Relaxed structures: Cr2FePt9

One point defect at a time was put into Cr2FePt9: Pt-on-Cr antisite; Fe vacancy; Pt-on-Fe antisite. The perfect cell has 48 atoms. Its lattice was held, and the atoms relaxed.

A neutral Pt-on-Cr antisite in Cr2FePt9 (P4/mmm), 48-atom cell, spin-polarized, relaxed in r2SCAN:
{"group": "I4mm", "cell": {"a": 7.789, "c": 23.368}, "sites": [["Cr", "2a", 0, 0, 0.3324], ["Cr", "2a", 0, 0, 0.6682], ["Cr", "2a", 0, 0, 0.8326], ["Cr", "4b", 0, 0.5, 0.168], ["Cr", "4b", 0, 0.5, 0.3319], ["Fe", "2a", 0, 0, 0.4997], ["Fe", "2a", 0, 0, 0.9999], ["Fe", "4b", 0, 0.5, 0.0009], ["Pt", "2a", 0, 0, 0.1664], ["Pt", "8c", 0.2469, 0.2469, 0.666], ["Pt", "8c", 0.2497, 0.2497, 0.4997], ["Pt", "8c", 0.2499, 0.2499, 0.8343], ["Pt", "8d", 0, 0.2488, 0.5819], ["Pt", "8d", 0, 0.249, 0.7506], ["Pt", "8d", 0, 0.2496, 0.9177], ["Pt", "8d", 0, 0.2504, 0.4176], ["Pt", "8d", 0, 0.2523, 0.2508], ["Pt", "8d", 0, 0.2529, 0.0815]]}

A neutral Pt-on-Cr antisite in Cr2FePt9 (P4/mmm), 48-atom cell, spin-polarized, relaxed in PBEsol:
{"group": "I4mm", "cell": {"a": 7.724, "c": 23.184}, "sites": [["Cr", "2a", 0, 0, 0.3325], ["Cr", "2a", 0, 0, 0.6679], ["Cr", "2a", 0, 0, 0.833], ["Cr", "4b", 0, 0.5, 0.1678], ["Cr", "4b", 0, 0.5, 0.3319], ["Fe", "2a", 0, 0, 0.0001], ["Fe", "2a", 0, 0, 0.4994], ["Fe", "4b", 0, 0.5, 0.0009], ["Pt", "2a", 0, 0, 0.1665], ["Pt", "8c", 0.2462, 0.2462, 0.6664], ["Pt", "8c", 0.2495, 0.2495, 0.4996], ["Pt", "8c", 0.2496, 0.2496, 0.834], ["Pt", "8d", 0, 0.2485, 0.5825], ["Pt", "8d", 0, 0.2489, 0.7505], ["Pt", "8d", 0, 0.2498, 0.917], ["Pt", "8d", 0, 0.2504, 0.4169], ["Pt", "8d", 0, 0.2532, 0.2512], ["Pt", "8d", 0, 0.2538, 0.0819]]}

A neutral Fe vacancy in Cr2FePt9 (P4/mmm), 48-atom cell, spin-polarized, relaxed in r2SCAN:
{"group": "I4/mmm", "cell": {"a": 7.789, "c": 23.368}, "sites": [["Cr", "4e", 0, 0, 0.1671], ["Cr", "4e", 0, 0, 0.332], ["Cr", "8g", 0, 0.5, 0.1667], ["Fe", "2b", 0, 0, 0.5], ["Fe", "4c", 0, 0.5, 0], ["Pt", "8h", 0.2478, 0.2478, 0], ["Pt", "16m", 0.2492, 0.2492, 0.3342], ["Pt", "16n", 0, 0.2487, 0.0822], ["Pt", "16n", 0, 0.2502, 0.2496], ["Pt", "16n", 0, 0.2505, 0.4182]]}

A neutral Fe vacancy in Cr2FePt9 (P4/mmm), 48-atom cell, spin-polarized, relaxed in PBEsol:
{"group": "I4/mmm", "cell": {"a": 7.724, "c": 23.184}, "sites": [["Cr", "4e", 0, 0, 0.1667], ["Cr", "4e", 0, 0, 0.3322], ["Cr", "8g", 0, 0.5, 0.1662], ["Fe", "2b", 0, 0, 0.5], ["Fe", "4c", 0, 0.5, 0], ["Pt", "8h", 0.249, 0.249, 0], ["Pt", "16m", 0.2499, 0.2499, 0.3339], ["Pt", "16n", 0, 0.2489, 0.0827], ["Pt", "16n", 0, 0.2502, 0.4174], ["Pt", "16n", 0, 0.2503, 0.2499]]}

A neutral Pt-on-Fe antisite in Cr2FePt9 (P4/mmm), 48-atom cell, spin-polarized, relaxed in r2SCAN:
{"group": "I4/mmm", "cell": {"a": 7.789, "c": 23.368}, "sites": [["Cr", "4e", 0, 0, 0.1678], ["Cr", "4e", 0, 0, 0.3318], ["Cr", "8g", 0, 0.5, 0.1673], ["Fe", "2b", 0, 0, 0.5], ["Fe", "4c", 0, 0.5, 0], ["Pt", "2a", 0, 0, 0], ["Pt", "8h", 0.2465, 0.2465, 0.5], ["Pt", "16m", 0.249, 0.249, 0.3334], ["Pt", "16n", 0, 0.249, 0.4171], ["Pt", "16n", 0, 0.2499, 0.2497], ["Pt", "16n", 0, 0.2535, 0.0836]]}

A neutral Pt-on-Fe antisite in Cr2FePt9 (P4/mmm), 48-atom cell, spin-polarized, relaxed in PBEsol:
{"group": "I4/mmm", "cell": {"a": 7.724, "c": 23.184}, "sites": [["Cr", "4e", 0, 0, 0.1678], ["Cr", "4e", 0, 0, 0.332], ["Cr", "8g", 0, 0.5, 0.1668], ["Fe", "2b", 0, 0, 0.5], ["Fe", "4c", 0, 0.5, 0], ["Pt", "2a", 0, 0, 0], ["Pt", "8h", 0.2467, 0.2467, 0.5], ["Pt", "16m", 0.2496, 0.2496, 0.3331], ["Pt", "16n", 0, 0.2488, 0.4165], ["Pt", "16n", 0, 0.2502, 0.25], ["Pt", "16n", 0, 0.2538, 0.0845]]}
